Relaxed structures: BaCo2Si2

In BaCo2Si2, every Co atom was replaced by Al, Zn or Ir. Each began in the structure of BaCo2Si2, and the atoms and the lattice relaxed within its symmetry.

BaCo2Si2 (I4/mmm), relaxed in TM (VASP):
{"group": "I4/mmm", "cell": {"a": 3.892, "c": 11.893}, "sites": [["Ba", "2a", 0, 0, 0], ["Co", "4d", 0, 0.5, 0.25], ["Si", "4e", 0, 0, 0.3419]]}

BaAl2Si2 (I4/mmm), relaxed in TM (VASP):
{"group": "I4/mmm", "cell": {"a": 4.241, "c": 11.795}, "sites": [["Al", "4d", 0, 0.5, 0.25], ["Ba", "2a", 0, 0, 0], ["Si", "4e", 0, 0, 0.3684]]}

BaZn2Si2 (I4/mmm), relaxed in TM (VASP):
{"group": "I4/mmm", "cell": {"a": 4.43, "c": 9.992}, "sites": [["Ba", "2a", 0, 0, 0], ["Si", "4e", 0, 0, 0.3793], ["Zn", "4d", 0, 0.5, 0.25]]}

BaIr2Si2 (I4/mmm), relaxed in PBEsol (our DFT code):
{"group": "I4/mmm", "cell": {"a": 4.105, "c": 11.61}, "sites": [["Ba", "2a", 0, 0, 0], ["Ir", "4d", 0, 0.5, 0.25], ["Si", "4e", 0, 0, 0.3529]]}

BaIr2Si2 (I4/mmm), relaxed in TM (VASP):
{"group": "I4/mmm", "cell": {"a": 4.109, "c": 11.61}, "sites": [["Ba", "2a", 0, 0, 0], ["Ir", "4d", 0, 0.5, 0.25], ["Si", "4e", 0, 0, 0.3532]]}

BaIr2Si2 (I4/mmm), relaxed in r2SCAN (our DFT code):
{"group": "I4/mmm", "cell": {"a": 4.12, "c": 12.084}, "sites": [["Ba", "2a", 0, 0, 0], ["Ir", "4d", 0, 0.5, 0.25], ["Si", "4e", 0, 0, 0.3472]]}

BaIr2Si2 (I4/mmm), held on the lattice of BaCo2Si2, relaxed in PBEsol (our DFT code):
{"group": "I4/mmm", "cell": {"a": 3.877, "c": 11.933}, "sites": [["Ba", "2a", 0, 0, 0], ["Ir", "4d", 0, 0.5, 0.25], ["Si", "4e", 0, 0, 0.3581]]}

BaIr2Si2 (I4/mmm), held on the lattice of BaCo2Si2, relaxed in TM (VASP):
{"group": "I4/mmm", "cell": {"a": 3.892, "c": 11.893}, "sites": [["Ba", "2a", 0, 0, 0], ["Ir", "4d", 0, 0.5, 0.25], ["Si", "4e", 0, 0, 0.3583]]}
